Relaxed structures: ScBiO3

One point defect at a time was put into ScBiO3: O vacancy (next to 1 Bi and 1 Sc); Sc-on-Bi antisite. The perfect cell has 30 atoms. Its lattice was held, and the atoms relaxed.

ScBiO3 (P-1), relaxed in r2SCAN (VASP):
{"group": "P-1", "cell": {"a": 3.974, "b": 5.892, "c": 6.564, "alpha": 83.46, "beta": 90.0, "gamma": 70.29}, "sites": [["Bi", "2i", 0.1235, 0.7518, 0.3528], ["O", "2i", 0.1654, 0.6692, 0.0103], ["O", "2i", 0.316, 0.3667, 0.3798], ["O", "2i", 0.448, 0.1037, 0.8012], ["Sc", "2i", 0.3659, 0.2682, 0.0813]]}

ScBiO3 (P-1), relaxed in PBEsol (VASP):
{"group": "P-1", "cell": {"a": 3.917, "b": 5.914, "c": 6.487, "alpha": 84.17, "beta": 90.0, "gamma": 70.66}, "sites": [["Bi", "2i", 0.1247, 0.7509, 0.3596], ["O", "2i", 0.1674, 0.6651, 0.0158], ["O", "2i", 0.3178, 0.3648, 0.3829], ["O", "2i", 0.4522, 0.0956, 0.7995], ["Sc", "2i", 0.3662, 0.2676, 0.0794]]}

A neutral O vacancy (next to 1 Bi and 1 Sc) in ScBiO3 (P-1), 30-atom cell, relaxed in r2SCAN (VASP):
29
Lattice="0.7534 -3.9739 -6.5208 -5.5467 5.9609 0.0345 5.5467 5.9609 -0.0345" pbc="T T T"
O 2.508 0.032 -6.403
O 2.6 3.947 -6.433
O -1.161 4.015 -6.26
Sc -0.848 2.041 -6.126
Sc -0.768 -2.045 -5.98
Sc -0.755 5.973 -5.917
O 1.221 -2.115 -5.266
O 1.186 6.121 -5.275
O 1.054 1.977 -5.165
Bi 1.818 -0.033 -4.312
Bi 1.849 3.903 -4.163
O 4.018 3.804 -4.066
O -1.623 6.198 -4.006
Bi 1.889 7.931 -3.999
O 2.24 2.336 -2.512
O 2.308 5.854 -2.46
Bi -1.072 8.007 -2.54
O -3.169 3.83 -2.433
Bi 4.439 5.868 -2.252
Bi -1.084 3.979 -2.186
O -0.462 1.974 -1.33
O -0.422 5.941 -1.28
O -0.426 9.927 -1.3
Sc 1.601 1.977 -0.576
Sc 1.526 5.977 -0.518
Sc 1.553 9.937 -0.519
O -3.544 5.96 -0.427
O 3.711 5.94 -0.141
O -1.779 3.935 0.011

A neutral O vacancy (next to 1 Bi and 1 Sc) in ScBiO3 (P-1), 30-atom cell, relaxed in PBEsol (VASP):
29
Lattice="0.708 -3.9172 -6.448 -5.5801 5.8758 -0.0084 5.5801 5.8758 0.0084" pbc="T T T"
O -1.176 3.959 -6.393
O 2.527 0.03 -6.284
O 2.574 3.889 -6.304
Sc -0.886 1.993 -6.073
Sc -0.809 -1.997 -5.926
Sc -0.814 5.888 -5.876
O 1.151 -2.038 -5.184
O 1.116 5.986 -5.185
O 0.973 1.953 -5.111
Bi 1.809 -0.041 -4.17
Bi 1.832 3.868 -4.097
O 4.013 3.822 -3.963
O -1.63 5.968 -3.936
Bi 1.875 7.812 -3.94
O 2.246 2.185 -2.508
O -3.248 3.834 -2.457
Bi -1.102 7.896 -2.469
O 2.292 5.817 -2.421
Bi -1.131 3.944 -2.271
Bi 4.443 5.809 -2.252
O -0.43 1.952 -1.329
O -0.399 5.834 -1.293
O -0.397 9.81 -1.303
Sc 1.593 1.957 -0.554
Sc 1.531 5.882 -0.477
Sc 1.557 9.798 -0.487
O -3.597 5.881 -0.302
O -1.832 3.882 -0.053
O 3.717 5.862 -0.111

A neutral Sc-on-Bi antisite in ScBiO3 (P-1), 30-atom cell, relaxed in r2SCAN (VASP) (doubtful: the cells may differ in a second way, such as a distortion that only some of them made, so their differences needn't come from the stated change):
30
Lattice="0.7534 -3.9739 -6.5208 -5.5467 5.9609 0.0345 5.5467 5.9609 -0.0345" pbc="T T T"
O 2.561 -0.014 -6.48
O -2.837 1.944 -6.47
O 2.481 4.017 -6.37
Sc -0.784 1.963 -6.009
Sc -0.802 6.034 -6.015
Sc -0.758 -2.019 -5.915
O 1.145 -2.314 -5.163
O 1.223 1.976 -5.206
O 1.189 6.172 -5.164
Bi 1.796 4.208 -4.265
Bi 1.887 0.189 -4.201
Sc -3.485 1.997 -4.249
O -1.5 2.018 -4.057
O -1.557 6.204 -4.064
O 3.902 4.22 -4.041
O 2.253 6.172 -2.575
O -3.289 3.437 -2.457
O 2.326 1.747 -2.445
Bi 4.388 5.938 -2.4
Bi -1.182 3.721 -2.309
Bi -1.089 7.83 -2.29
O -0.385 1.988 -1.26
O -0.424 5.99 -1.304
O -0.416 10.025 -1.272
Sc 1.529 5.998 -0.559
Sc 1.542 9.937 -0.571
Sc 1.567 1.924 -0.458
O -1.807 3.922 -0.08
O 3.621 6.009 -0.144
O -1.791 7.983 -0.018

A neutral Sc-on-Bi antisite in ScBiO3 (P-1), 30-atom cell, relaxed in PBEsol (VASP):
30
Lattice="0.708 -3.9172 -6.448 -5.5801 5.8758 -0.0084 5.5801 5.8758 0.0084" pbc="T T T"
O 2.511 -0.023 -6.356
O -2.903 1.939 -6.386
O 2.488 3.956 -6.283
Sc -0.827 1.938 -5.955
Sc -0.81 -1.999 -5.88
Sc -0.815 5.926 -5.922
O 1.115 -2.208 -5.08
O 1.154 1.964 -5.136
O 1.115 6.099 -5.084
Bi 1.839 -0.018 -4.168
Sc -3.535 1.943 -4.231
Bi 1.796 3.968 -4.174
O -1.555 1.933 -4.016
O -1.634 5.804 -3.986
O 3.916 4.003 -3.945
O 2.33 1.903 -2.455
O -3.314 3.62 -2.501
O 2.231 6.252 -2.512
Bi 4.361 5.971 -2.367
Bi -1.189 3.833 -2.321
Bi -1.11 7.846 -2.287
O -0.374 1.926 -1.264
O -0.41 5.87 -1.302
O -0.392 9.825 -1.266
Sc 1.573 1.906 -0.496
Sc 1.524 5.912 -0.536
Sc 1.54 9.811 -0.527
O -1.828 3.866 -0.091
O 3.633 5.89 -0.104
O -1.809 7.863 -0.088
